Relaxed structures: In2Ga3P5

Films of In2Ga3P5 with (010) faces were cut to different thicknesses. Each has the bulk's composition, and bare surfaces. Indices refer to the conventional cell of the ordered crystal (Cm). On the cubic axes of the simpler crystal in which Ga and In aren't told apart, (010) is of the type {110}. The in-plane lattice was held at the bulk's, and all atoms relaxed.

The (010) surface of In2Ga3P5 (Cm), 4.0 Å film, relaxed in PBE (Quantum ESPRESSO):
20
Lattice="12.0749 0.0001 0 -2.7377 9.4673 0 0 0 15.0066" pbc="T T F"
P 2.784 3.061 6.119
P 4.077 7.081 6.096
P -1.176 8.861 6.339
P 8.343 1.514 6.352
P 9.614 5.167 6.56
In 4.442 4.753 7.03
Ga 3.159 0.955 7.082
In 5.77 8.593 7.208
Ga -0.868 6.744 7.306
Ga 9.856 2.976 7.395
Ga 2.45 7.71 7.612
Ga 6.538 2.01 7.701
In 1.102 3.859 7.799
Ga 7.827 5.689 7.925
In 11.848 0.019 7.976
P 4.946 0.433 8.447
P 6.23 4.128 8.668
P 0.937 6.247 8.654
P -0.591 2.347 8.911
P 7.453 7.795 8.887

The (010) surface of In2Ga3P5 (Cm), 6.0 Å film, relaxed in PBE (Quantum ESPRESSO):
30
Lattice="12.0749 0.0001 0 -2.7377 9.4673 0 0 0 17.0133" pbc="T T F"
P 2.661 3.084 6.196
P -1.223 8.915 6.238
P 7.989 1.622 6.33
P 3.764 7.15 6.297
P 9.414 5.264 6.373
In 4.476 4.758 6.755
In 5.749 8.642 6.77
Ga 3.233 0.919 6.879
Ga 9.792 3.007 6.903
Ga -0.86 6.696 6.905
P 4.922 0.434 8.507
Ga 6.913 1.884 8.507
P -0.655 2.319 8.507
In 1.538 3.658 8.507
P 6.288 4.199 8.507
Ga 8.277 5.584 8.507
P 0.825 6.164 8.507
Ga 2.816 7.548 8.507
P 7.499 7.863 8.507
In -2.484 9.347 8.507
Ga 3.233 0.919 10.134
Ga 9.792 3.007 10.11
Ga -0.86 6.696 10.108
In 5.749 8.642 10.243
In 4.476 4.758 10.258
P 9.414 5.264 10.64
P 7.989 1.622 10.683
P 3.764 7.15 10.716
P 2.661 3.084 10.817
P -1.223 8.915 10.775

The (010) surface of In2Ga3P5 (Cm), 8.0 Å film, relaxed in PBE (Quantum ESPRESSO):
40
Lattice="12.0749 0.0001 0 -2.7377 9.4673 0 0 0 19.0199" pbc="T T F"
P 2.676 3.091 6.165
P -1.203 8.916 6.202
P 7.985 1.614 6.327
P 3.74 7.149 6.288
P 9.419 5.257 6.385
In 4.434 4.777 6.868
In 5.687 8.647 6.889
Ga 3.191 0.941 6.96
Ga 9.739 3.016 7.02
Ga -0.908 6.725 7.007
In 1.429 3.723 8.336
In -2.581 9.403 8.329
Ga 6.824 1.883 8.405
Ga 8.205 5.599 8.419
Ga 2.701 7.585 8.399
P 6.254 4.203 8.542
P 7.462 7.866 8.522
P 4.853 0.46 8.565
P 11.357 2.349 8.579
P 0.741 6.203 8.592
P 8.147 1.469 10.428
P 3.951 7.082 10.441
P 2.794 3.132 10.498
P 9.521 5.194 10.455
P -1.153 8.936 10.478
Ga 3.537 0.865 10.601
Ga 10.107 2.852 10.621
Ga -0.583 6.617 10.615
In 4.825 4.669 10.691
In 6.098 8.456 10.683
Ga 6.498 1.992 12.013
Ga 2.332 7.75 12
In 1.018 3.914 12.131
Ga 7.859 5.675 12.06
In 11.84 0.043 12.152
P 4.751 0.524 12.635
P 11.146 2.416 12.732
P 0.578 6.348 12.693
P 6.203 4.182 12.817
P 7.344 7.824 12.855
